Relaxed structures: Sc2AgGa

In Sc2AgGa, one Ga atom in 8 was replaced by Zn, Ge or Sn. All runs used one cell of 32 atoms, in which the atoms and the lattice relaxed.

Sc2AgGa (P4/mmm), relaxed in r2SCAN:
{"group": "P4/mmm", "cell": {"a": 3.33, "c": 6.968}, "sites": [["Ag", "1c", 0.5, 0.5, 0], ["Ga", "1d", 0.5, 0.5, 0.5], ["Sc", "2g", 0, 0, 0.2549]]}

Sc2AgGa (P4/mmm), relaxed in PBEsol:
{"group": "P4/mmm", "cell": {"a": 3.29, "c": 6.939}, "sites": [["Ag", "1c", 0.5, 0.5, 0], ["Ga", "1d", 0.5, 0.5, 0.5], ["Sc", "2g", 0, 0, 0.2548]]}

Sc2AgGa (P4/mmm), relaxed in r2SCAN+D3(BJ)-ATM:
{"group": "P4/mmm", "cell": {"a": 3.316, "c": 6.935}, "sites": [["Ag", "1c", 0.5, 0.5, 0], ["Ga", "1d", 0.5, 0.5, 0.5], ["Sc", "2g", 0, 0, 0.2548]]}

Sc2AgGa (P4/mmm), relaxed in HSE06:
{"group": "P4/mmm", "cell": {"a": 3.354, "c": 6.951}, "sites": [["Ag", "1c", 0.5, 0.5, 0], ["Ga", "1d", 0.5, 0.5, 0.5], ["Sc", "2g", 0, 0, 0.254]]}

Zn substituting for Ga in Sc2AgGa (P4/mmm), 1 in 8, relaxed in r2SCAN:
{"group": "I4/mmm", "cell": {"a": 9.431, "c": 13.889}, "sites": [["Ag", "4d", 0, 0.5, 0.25], ["Ag", "4e", 0, 0, 0.2462], ["Ag", "8f", 0.25, 0.25, 0.25], ["Ga", "2b", 0, 0, 0.5], ["Ga", "4c", 0, 0.5, 0], ["Ga", "8h", 0.2478, 0.2478, 0], ["Sc", "16n", 0, 0.2492, 0.3776], ["Sc", "16n", 0, 0.2503, 0.1224], ["Zn", "2a", 0, 0, 0]]}

Zn substituting for Ga in Sc2AgGa (P4/mmm), 1 in 8, relaxed in PBEsol:
{"group": "I4/mmm", "cell": {"a": 9.324, "c": 13.813}, "sites": [["Ag", "4d", 0, 0.5, 0.25], ["Ag", "4e", 0, 0, 0.2467], ["Ag", "8f", 0.25, 0.25, 0.25], ["Ga", "2b", 0, 0, 0.5], ["Ga", "4c", 0, 0.5, 0], ["Ga", "8h", 0.2482, 0.2482, 0], ["Sc", "16n", 0, 0.2493, 0.3774], ["Sc", "16n", 0, 0.2502, 0.1223], ["Zn", "2a", 0, 0, 0]]}

Zn substituting for Ga in Sc2AgGa (P4/mmm), 1 in 8, relaxed in HSE06:
{"group": "I4/mmm", "cell": {"a": 9.5, "c": 13.873}, "sites": [["Ag", "4d", 0, 0.5, 0.25], ["Ag", "4e", 0, 0, 0.2459], ["Ag", "8f", 0.25, 0.25, 0.25], ["Ga", "2b", 0, 0, 0.5], ["Ga", "4c", 0, 0.5, 0], ["Ga", "8h", 0.2476, 0.2476, 0], ["Sc", "16n", 0, 0.249, 0.3771], ["Sc", "16n", 0, 0.2504, 0.1231], ["Zn", "2a", 0, 0, 0]]}

Ge substituting for Ga in Sc2AgGa (P4/mmm), 1 in 8, relaxed in r2SCAN:
{"group": "I4/mmm", "cell": {"a": 9.424, "c": 13.91}, "sites": [["Ag", "4d", 0, 0.5, 0.25], ["Ag", "4e", 0, 0, 0.2567], ["Ag", "8f", 0.25, 0.25, 0.25], ["Ga", "2b", 0, 0, 0.5], ["Ga", "4c", 0, 0.5, 0], ["Ga", "8h", 0.2455, 0.2455, 0.5], ["Ge", "2a", 0, 0, 0], ["Sc", "16n", 0, 0.2479, 0.1215], ["Sc", "16n", 0, 0.2519, 0.3766]]}

Ge substituting for Ga in Sc2AgGa (P4/mmm), 1 in 8, relaxed in PBEsol:
{"group": "I4/mmm", "cell": {"a": 9.303, "c": 13.87}, "sites": [["Ag", "4d", 0, 0.5, 0.25], ["Ag", "4e", 0, 0, 0.2563], ["Ag", "8f", 0.25, 0.25, 0.25], ["Ga", "2b", 0, 0, 0.5], ["Ga", "4c", 0, 0.5, 0], ["Ga", "8h", 0.2461, 0.2461, 0.5], ["Ge", "2a", 0, 0, 0], ["Sc", "16n", 0, 0.2479, 0.1217], ["Sc", "16n", 0, 0.2519, 0.3768]]}

Ge substituting for Ga in Sc2AgGa (P4/mmm), 1 in 8, relaxed in HSE06:
{"group": "I4/mmm", "cell": {"a": 9.491, "c": 13.871}, "sites": [["Ag", "4d", 0, 0.5, 0.25], ["Ag", "4e", 0, 0, 0.2567], ["Ag", "8f", 0.25, 0.25, 0.25], ["Ga", "2b", 0, 0, 0.5], ["Ga", "4c", 0, 0.5, 0], ["Ga", "8h", 0.2455, 0.2455, 0.5], ["Ge", "2a", 0, 0, 0], ["Sc", "16n", 0, 0.248, 0.1218], ["Sc", "16n", 0, 0.2519, 0.3762]]}

Sn substituting for Ga in Sc2AgGa (P4/mmm), 1 in 8, relaxed in r2SCAN:
{"group": "I4/mmm", "cell": {"a": 9.476, "c": 13.952}, "sites": [["Ag", "4d", 0, 0.5, 0.25], ["Ag", "4e", 0, 0, 0.2503], ["Ag", "8f", 0.25, 0.25, 0.25], ["Ga", "2b", 0, 0, 0.5], ["Ga", "4c", 0, 0.5, 0], ["Ga", "8h", 0.2491, 0.2491, 0.5], ["Sc", "16n", 0, 0.2489, 0.3777], ["Sc", "16n", 0, 0.2562, 0.1256], ["Sn", "2a", 0, 0, 0]]}

Sn substituting for Ga in Sc2AgGa (P4/mmm), 1 in 8, relaxed in PBEsol:
{"group": "I4/mmm", "cell": {"a": 9.349, "c": 13.924}, "sites": [["Ag", "4d", 0, 0.5, 0.25], ["Ag", "4e", 0, 0, 0.2505], ["Ag", "8f", 0.25, 0.25, 0.25], ["Ga", "2b", 0, 0, 0.5], ["Ga", "4c", 0, 0.5, 0], ["Ga", "8h", 0.2493, 0.2493, 0.5], ["Sc", "16n", 0, 0.249, 0.3778], ["Sc", "16n", 0, 0.2559, 0.1256], ["Sn", "2a", 0, 0, 0]]}

Sn substituting for Ga in Sc2AgGa (P4/mmm), 1 in 8, relaxed in r2SCAN+D3(BJ)-ATM:
{"group": "I4/mmm", "cell": {"a": 9.428, "c": 13.909}, "sites": [["Ag", "4d", 0, 0.5, 0.25], ["Ag", "4e", 0, 0, 0.2502], ["Ag", "8f", 0.25, 0.25, 0.25], ["Ga", "2b", 0, 0, 0.5], ["Ga", "4c", 0, 0.5, 0], ["Ga", "8h", 0.2492, 0.2492, 0.5], ["Sc", "16n", 0, 0.2488, 0.3778], ["Sc", "16n", 0, 0.2562, 0.1255], ["Sn", "2a", 0, 0, 0]]}

Sn substituting for Ga in Sc2AgGa (P4/mmm), 1 in 8, relaxed in HSE06:
{"group": "I4/mmm", "cell": {"a": 9.546, "c": 13.904}, "sites": [["Ag", "4d", 0, 0.5, 0.25], ["Ag", "4e", 0, 0, 0.2506], ["Ag", "8f", 0.25, 0.25, 0.25], ["Ga", "2b", 0, 0, 0.5], ["Ga", "4c", 0, 0.5, 0], ["Ga", "8h", 0.2486, 0.2486, 0.5], ["Sc", "16n", 0, 0.2491, 0.3772], ["Sc", "16n", 0, 0.2559, 0.1257], ["Sn", "2a", 0, 0, 0]]}
